Relaxed structures: YNiHgGe2

Biaxial strain was applied to YNiHgGe2 in the (001) plane. Positive strain is tensile. The atoms and the rest of the lattice relaxed, so that the only stress is the imposed one.

YNiHgGe2 (I-4m2), relaxed in LDA (GPAW):
{"group": "I-4m2", "cell": {"a": 4.059, "c": 10.715}, "sites": [["Ge", "4e", 0, 0, 0.3883], ["Hg", "2d", 0, 0.5, 0.75], ["Ni", "2c", 0, 0.5, 0.25], ["Y", "2a", 0, 0, 0]]}

YNiHgGe2 (I-4m2), relaxed in r2SCAN+rVV10 (our DFT code):
{"group": "I-4m2", "cell": {"a": 4.119, "c": 10.817}, "sites": [["Ge", "4e", 0, 0, 0.3885], ["Hg", "2d", 0, 0.5, 0.75], ["Ni", "2c", 0, 0.5, 0.25], ["Y", "2a", 0, 0, 0]]}

YNiHgGe2 (I-4m2), relaxed in r2SCAN-L (VASP):
{"group": "I-4m2", "cell": {"a": 4.137, "c": 11.014}, "sites": [["Ge", "4e", 0, 0, 0.39], ["Hg", "2d", 0, 0.5, 0.75], ["Ni", "2c", 0, 0.5, 0.25], ["Y", "2a", 0, 0, 0]]}

YNiHgGe2 (I-4m2), relaxed in WC (SIESTA):
{"group": "I-4m2", "cell": {"a": 4.096, "c": 10.856}, "sites": [["Ge", "4e", 0, 0, 0.3887], ["Hg", "2d", 0, 0.5, 0.75], ["Ni", "2c", 0, 0.5, 0.25], ["Y", "2a", 0, 0, 0]]}

YNiHgGe2 (I-4m2), +0.75% biaxial strain in the (001) plane, relaxed in r2SCAN (our DFT code):
{"group": "I-4m2", "cell": {"a": 4.169, "c": 10.773}, "sites": [["Ge", "4e", 0, 0, 0.3877], ["Hg", "2d", 0, 0.5, 0.75], ["Ni", "2c", 0, 0.5, 0.25], ["Y", "2a", 0, 0, 0]]}

YNiHgGe2 (I-4m2), +0.75% biaxial strain in the (001) plane, relaxed in PBEsol (our DFT code):
{"group": "I-4m2", "cell": {"a": 4.126, "c": 10.749}, "sites": [["Ge", "4e", 0, 0, 0.3878], ["Hg", "2d", 0, 0.5, 0.75], ["Ni", "2c", 0, 0.5, 0.25], ["Y", "2a", 0, 0, 0]]}

YNiHgGe2 (I-4m2), +0.75% biaxial strain in the (001) plane, relaxed in LDA (GPAW):
{"group": "I-4m2", "cell": {"a": 4.09, "c": 10.631}, "sites": [["Ge", "4e", 0, 0, 0.3875], ["Hg", "2d", 0, 0.5, 0.75], ["Ni", "2c", 0, 0.5, 0.25], ["Y", "2a", 0, 0, 0]]}

YNiHgGe2 (I-4m2), +0.75% biaxial strain in the (001) plane, relaxed in r2SCAN+rVV10 (our DFT code):
{"group": "I-4m2", "cell": {"a": 4.149, "c": 10.737}, "sites": [["Ge", "4e", 0, 0, 0.3878], ["Hg", "2d", 0, 0.5, 0.75], ["Ni", "2c", 0, 0.5, 0.25], ["Y", "2a", 0, 0, 0]]}

YNiHgGe2 (I-4m2), +0.75% biaxial strain in the (001) plane, relaxed in r2SCAN-L (VASP):
{"group": "I-4m2", "cell": {"a": 4.169, "c": 10.922}, "sites": [["Ge", "4e", 0, 0, 0.3891], ["Hg", "2d", 0, 0.5, 0.75], ["Ni", "2c", 0, 0.5, 0.25], ["Y", "2a", 0, 0, 0]]}

YNiHgGe2 (I-4m2), +0.75% biaxial strain in the (001) plane, relaxed in HISS (our DFT code):
{"group": "I-4m2", "cell": {"a": 4.168, "c": 10.631}, "sites": [["Ge", "4e", 0, 0, 0.3872], ["Hg", "2d", 0, 0.5, 0.75], ["Ni", "2c", 0, 0.5, 0.25], ["Y", "2a", 0, 0, 0]]}

YNiHgGe2 (I-4m2), +0.75% biaxial strain in the (001) plane, relaxed in HSE06 (our DFT code):
{"group": "I-4m2", "cell": {"a": 4.179, "c": 10.706}, "sites": [["Ge", "4e", 0, 0, 0.3871], ["Hg", "2d", 0, 0.5, 0.75], ["Ni", "2c", 0, 0.5, 0.25], ["Y", "2a", 0, 0, 0]]}

YNiHgGe2 (I-4m2), +1.5% biaxial strain in the (001) plane, relaxed in r2SCAN (our DFT code):
{"group": "I-4m2", "cell": {"a": 4.2, "c": 10.689}, "sites": [["Ge", "4e", 0, 0, 0.3869], ["Hg", "2d", 0, 0.5, 0.75], ["Ni", "2c", 0, 0.5, 0.25], ["Y", "2a", 0, 0, 0]]}

YNiHgGe2 (I-4m2), +1.5% biaxial strain in the (001) plane, relaxed in PBEsol (our DFT code):
{"group": "I-4m2", "cell": {"a": 4.157, "c": 10.665}, "sites": [["Ge", "4e", 0, 0, 0.3869], ["Hg", "2d", 0, 0.5, 0.75], ["Ni", "2c", 0, 0.5, 0.25], ["Y", "2a", 0, 0, 0]]}

YNiHgGe2 (I-4m2), +1.5% biaxial strain in the (001) plane, relaxed in LDA (GPAW):
{"group": "I-4m2", "cell": {"a": 4.12, "c": 10.547}, "sites": [["Ge", "4e", 0, 0, 0.3867], ["Hg", "2d", 0, 0.5, 0.75], ["Ni", "2c", 0, 0.5, 0.25], ["Y", "2a", 0, 0, 0]]}

YNiHgGe2 (I-4m2), +1.5% biaxial strain in the (001) plane, relaxed in r2SCAN+rVV10 (our DFT code):
{"group": "I-4m2", "cell": {"a": 4.18, "c": 10.654}, "sites": [["Ge", "4e", 0, 0, 0.3869], ["Hg", "2d", 0, 0.5, 0.75], ["Ni", "2c", 0, 0.5, 0.25], ["Y", "2a", 0, 0, 0]]}

YNiHgGe2 (I-4m2), +1.5% biaxial strain in the (001) plane, relaxed in r2SCAN-L (VASP):
{"group": "I-4m2", "cell": {"a": 4.2, "c": 10.846}, "sites": [["Ge", "4e", 0, 0, 0.3884], ["Hg", "2d", 0, 0.5, 0.75], ["Ni", "2c", 0, 0.5, 0.25], ["Y", "2a", 0, 0, 0]]}

YNiHgGe2 (I-4m2), +1.5% biaxial strain in the (001) plane, relaxed in HISS (our DFT code):
{"group": "I-4m2", "cell": {"a": 4.199, "c": 10.567}, "sites": [["Ge", "4e", 0, 0, 0.3865], ["Hg", "2d", 0, 0.5, 0.75], ["Ni", "2c", 0, 0.5, 0.25], ["Y", "2a", 0, 0, 0]]}

YNiHgGe2 (I-4m2), +1.5% biaxial strain in the (001) plane, relaxed in HSE06 (our DFT code):
{"group": "I-4m2", "cell": {"a": 4.21, "c": 10.639}, "sites": [["Ge", "4e", 0, 0, 0.3863], ["Hg", "2d", 0, 0.5, 0.75], ["Ni", "2c", 0, 0.5, 0.25], ["Y", "2a", 0, 0, 0]]}

YNiHgGe2 (I-4m2), +2.25% biaxial strain in the (001) plane, relaxed in r2SCAN (our DFT code):
{"group": "I-4m2", "cell": {"a": 4.231, "c": 10.606}, "sites": [["Ge", "4e", 0, 0, 0.386], ["Hg", "2d", 0, 0.5, 0.75], ["Ni", "2c", 0, 0.5, 0.25], ["Y", "2a", 0, 0, 0]]}

YNiHgGe2 (I-4m2), +2.25% biaxial strain in the (001) plane, relaxed in PBEsol (our DFT code):
{"group": "I-4m2", "cell": {"a": 4.188, "c": 10.58}, "sites": [["Ge", "4e", 0, 0, 0.3861], ["Hg", "2d", 0, 0.5, 0.75], ["Ni", "2c", 0, 0.5, 0.25], ["Y", "2a", 0, 0, 0]]}

YNiHgGe2 (I-4m2), +2.25% biaxial strain in the (001) plane, relaxed in LDA (GPAW):
{"group": "I-4m2", "cell": {"a": 4.151, "c": 10.464}, "sites": [["Ge", "4e", 0, 0, 0.3858], ["Hg", "2d", 0, 0.5, 0.75], ["Ni", "2c", 0, 0.5, 0.25], ["Y", "2a", 0, 0, 0]]}

YNiHgGe2 (I-4m2), +2.25% biaxial strain in the (001) plane, relaxed in r2SCAN+rVV10 (our DFT code):
{"group": "I-4m2", "cell": {"a": 4.211, "c": 10.571}, "sites": [["Ge", "4e", 0, 0, 0.3861], ["Hg", "2d", 0, 0.5, 0.75], ["Ni", "2c", 0, 0.5, 0.25], ["Y", "2a", 0, 0, 0]]}

YNiHgGe2 (I-4m2), +2.25% biaxial strain in the (001) plane, relaxed in r2SCAN-L (VASP):
{"group": "I-4m2", "cell": {"a": 4.231, "c": 10.766}, "sites": [["Ge", "4e", 0, 0, 0.3876], ["Hg", "2d", 0, 0.5, 0.75], ["Ni", "2c", 0, 0.5, 0.25], ["Y", "2a", 0, 0, 0]]}

YNiHgGe2 (I-4m2), +2.25% biaxial strain in the (001) plane, relaxed in HISS (our DFT code):
{"group": "I-4m2", "cell": {"a": 4.23, "c": 10.499}, "sites": [["Ge", "4e", 0, 0, 0.3857], ["Hg", "2d", 0, 0.5, 0.75], ["Ni", "2c", 0, 0.5, 0.25], ["Y", "2a", 0, 0, 0]]}

YNiHgGe2 (I-4m2), +2.25% biaxial strain in the (001) plane, relaxed in HSE06 (our DFT code):
{"group": "I-4m2", "cell": {"a": 4.241, "c": 10.568}, "sites": [["Ge", "4e", 0, 0, 0.3856], ["Hg", "2d", 0, 0.5, 0.75], ["Ni", "2c", 0, 0.5, 0.25], ["Y", "2a", 0, 0, 0]]}

YNiHgGe2 (I-4m2), +2.25% biaxial strain in the (001) plane, relaxed in WC (SIESTA):
{"group": "I-4m2", "cell": {"a": 4.188, "c": 10.61}, "sites": [["Ge", "4e", 0, 0, 0.3862], ["Hg", "2d", 0, 0.5, 0.75], ["Ni", "2c", 0, 0.5, 0.25], ["Y", "2a", 0, 0, 0]]}

YNiHgGe2 (I-4m2), +2.25% biaxial strain in the (001) plane, other dimensions held, relaxed in r2SCAN (our DFT code):
{"group": "I-4m2", "cell": {"a": 4.231, "c": 10.856}, "sites": [["Ge", "4e", 0, 0, 0.387], ["Hg", "2d", 0, 0.5, 0.75], ["Ni", "2c", 0, 0.5, 0.25], ["Y", "2a", 0, 0, 0]]}

YNiHgGe2 (I-4m2), +2.25% biaxial strain in the (001) plane, other dimensions held, relaxed in PBEsol (our DFT code):
{"group": "I-4m2", "cell": {"a": 4.188, "c": 10.83}, "sites": [["Ge", "4e", 0, 0, 0.387], ["Hg", "2d", 0, 0.5, 0.75], ["Ni", "2c", 0, 0.5, 0.25], ["Y", "2a", 0, 0, 0]]}

YNiHgGe2 (I-4m2), +2.25% biaxial strain in the (001) plane, other dimensions held, relaxed in LDA (GPAW):
{"group": "I-4m2", "cell": {"a": 4.151, "c": 10.714}, "sites": [["Ge", "4e", 0, 0, 0.3867], ["Hg", "2d", 0, 0.5, 0.75], ["Ni", "2c", 0, 0.5, 0.25], ["Y", "2a", 0, 0, 0]]}

YNiHgGe2 (I-4m2), +2.25% biaxial strain in the (001) plane, other dimensions held, relaxed in r2SCAN+rVV10 (our DFT code):
{"group": "I-4m2", "cell": {"a": 4.211, "c": 10.82}, "sites": [["Ge", "4e", 0, 0, 0.3871], ["Hg", "2d", 0, 0.5, 0.75], ["Ni", "2c", 0, 0.5, 0.25], ["Y", "2a", 0, 0, 0]]}

YNiHgGe2 (I-4m2), +2.25% biaxial strain in the (001) plane, other dimensions held, relaxed in r2SCAN-L (VASP):
{"group": "I-4m2", "cell": {"a": 4.231, "c": 11.015}, "sites": [["Ge", "4e", 0, 0, 0.3886], ["Hg", "2d", 0, 0.5, 0.75], ["Ni", "2c", 0, 0.5, 0.25], ["Y", "2a", 0, 0, 0]]}

YNiHgGe2 (I-4m2), +2.25% biaxial strain in the (001) plane, other dimensions held, relaxed in HISS (our DFT code):
{"group": "I-4m2", "cell": {"a": 4.23, "c": 10.695}, "sites": [["Ge", "4e", 0, 0, 0.3865], ["Hg", "2d", 0, 0.5, 0.75], ["Ni", "2c", 0, 0.5, 0.25], ["Y", "2a", 0, 0, 0]]}

YNiHgGe2 (I-4m2), +2.25% biaxial strain in the (001) plane, other dimensions held, relaxed in HSE06 (our DFT code):
{"group": "I-4m2", "cell": {"a": 4.241, "c": 10.773}, "sites": [["Ge", "4e", 0, 0, 0.3864], ["Hg", "2d", 0, 0.5, 0.75], ["Ni", "2c", 0, 0.5, 0.25], ["Y", "2a", 0, 0, 0]]}
